Relaxed structures: Sc2Zr3Co2

Hydrostatic pressure was applied to Sc2Zr3Co2. The atoms and the lattice relaxed at each pressure.

Sc2Zr3Co2 (C2/m), relaxed in PBEsol:
{"group": "C2/m", "cell": {"a": 10.89, "b": 3.306, "c": 8.006, "beta": 113.61}, "sites": [["Co", "4i", 0.1618, 0.5, 0.2309], ["Sc", "4i", 0.1585, 0.5, 0.8076], ["Zr", "2a", 0, 0, 0], ["Zr", "4i", 0.1173, 0, 0.4376]]}

Sc2Zr3Co2 (C2/m), relaxed in HSE06:
{"group": "C2/m", "cell": {"a": 11.155, "b": 3.298, "c": 8.202, "beta": 114.81}, "sites": [["Co", "4i", 0.1721, 0.5, 0.2432], ["Sc", "4i", 0.1619, 0.5, 0.8105], ["Zr", "2a", 0, 0, 0], ["Zr", "4i", 0.1171, 0, 0.4318]]}

Sc2Zr3Co2 (C2/m), at 1.5 GPa, relaxed in r2SCAN:
{"group": "C2/m", "cell": {"a": 11.041, "b": 3.306, "c": 8.096, "beta": 114.08}, "sites": [["Co", "4i", 0.1657, 0.5, 0.2354], ["Sc", "4i", 0.1596, 0.5, 0.8096], ["Zr", "2a", 0, 0, 0], ["Zr", "4i", 0.1167, 0, 0.4357]]}

Sc2Zr3Co2 (C2/m), at 1.5 GPa, relaxed in PBEsol:
{"group": "C2/m", "cell": {"a": 10.836, "b": 3.293, "c": 7.961, "beta": 113.6}, "sites": [["Co", "4i", 0.1621, 0.5, 0.2304], ["Sc", "4i", 0.1581, 0.5, 0.8081], ["Zr", "2a", 0, 0, 0], ["Zr", "4i", 0.1172, 0, 0.4385]]}

Sc2Zr3Co2 (C2/m), at 1.5 GPa, relaxed in HSE06:
{"group": "C2/m", "cell": {"a": 11.093, "b": 3.284, "c": 8.161, "beta": 114.81}, "sites": [["Co", "4i", 0.1719, 0.5, 0.2427], ["Sc", "4i", 0.1611, 0.5, 0.8107], ["Zr", "2a", 0, 0, 0], ["Zr", "4i", 0.1167, 0, 0.4325]]}

Sc2Zr3Co2 (C2/m), at 3 GPa, relaxed in r2SCAN:
{"group": "C2/m", "cell": {"a": 10.982, "b": 3.293, "c": 8.053, "beta": 114.08}, "sites": [["Co", "4i", 0.1658, 0.5, 0.2349], ["Sc", "4i", 0.1591, 0.5, 0.81], ["Zr", "2a", 0, 0, 0], ["Zr", "4i", 0.1165, 0, 0.4365]]}

Sc2Zr3Co2 (C2/m), at 3 GPa, relaxed in PBEsol:
{"group": "C2/m", "cell": {"a": 10.783, "b": 3.28, "c": 7.921, "beta": 113.59}, "sites": [["Co", "4i", 0.1623, 0.5, 0.2299], ["Sc", "4i", 0.1577, 0.5, 0.8086], ["Zr", "2a", 0, 0, 0], ["Zr", "4i", 0.1171, 0, 0.4394]]}

Sc2Zr3Co2 (C2/m), at 3 GPa, relaxed in HSE06:
{"group": "C2/m", "cell": {"a": 11.036, "b": 3.27, "c": 8.121, "beta": 114.81}, "sites": [["Co", "4i", 0.1717, 0.5, 0.2421], ["Sc", "4i", 0.1604, 0.5, 0.811], ["Zr", "2a", 0, 0, 0], ["Zr", "4i", 0.1164, 0, 0.4332]]}

Sc2Zr3Co2 (C2/m), at 4.5 GPa, relaxed in r2SCAN:
{"group": "C2/m", "cell": {"a": 10.926, "b": 3.281, "c": 8.012, "beta": 114.07}, "sites": [["Co", "4i", 0.1659, 0.5, 0.2343], ["Sc", "4i", 0.1586, 0.5, 0.8104], ["Zr", "2a", 0, 0, 0], ["Zr", "4i", 0.1164, 0, 0.4372]]}

Sc2Zr3Co2 (C2/m), at 4.5 GPa, relaxed in PBEsol:
{"group": "C2/m", "cell": {"a": 10.733, "b": 3.268, "c": 7.882, "beta": 113.57}, "sites": [["Co", "4i", 0.1625, 0.5, 0.2294], ["Sc", "4i", 0.1573, 0.5, 0.809], ["Zr", "2a", 0, 0, 0], ["Zr", "4i", 0.117, 0, 0.4402]]}

Sc2Zr3Co2 (C2/m), at 4.5 GPa, relaxed in HSE06:
{"group": "C2/m", "cell": {"a": 10.983, "b": 3.257, "c": 8.083, "beta": 114.81}, "sites": [["Co", "4i", 0.1716, 0.5, 0.2416], ["Sc", "4i", 0.1598, 0.5, 0.8112], ["Zr", "2a", 0, 0, 0], ["Zr", "4i", 0.1162, 0, 0.4338]]}

Sc2Zr3Co2 (C2/m), at 6 GPa, relaxed in r2SCAN:
{"group": "C2/m", "cell": {"a": 10.874, "b": 3.269, "c": 7.974, "beta": 114.06}, "sites": [["Co", "4i", 0.166, 0.5, 0.2338], ["Sc", "4i", 0.1581, 0.5, 0.8107], ["Zr", "2a", 0, 0, 0], ["Zr", "4i", 0.1162, 0, 0.438]]}

Sc2Zr3Co2 (C2/m), at 6 GPa, relaxed in PBEsol:
{"group": "C2/m", "cell": {"a": 10.685, "b": 3.256, "c": 7.846, "beta": 113.55}, "sites": [["Co", "4i", 0.1627, 0.5, 0.2289], ["Sc", "4i", 0.157, 0.5, 0.8094], ["Zr", "2a", 0, 0, 0], ["Zr", "4i", 0.1168, 0, 0.441]]}

Sc2Zr3Co2 (C2/m), at 6 GPa, relaxed in HSE06:
{"group": "C2/m", "cell": {"a": 10.935, "b": 3.244, "c": 8.047, "beta": 114.8}, "sites": [["Co", "4i", 0.1714, 0.5, 0.2411], ["Sc", "4i", 0.1593, 0.5, 0.8114], ["Zr", "2a", 0, 0, 0], ["Zr", "4i", 0.116, 0, 0.4345]]}
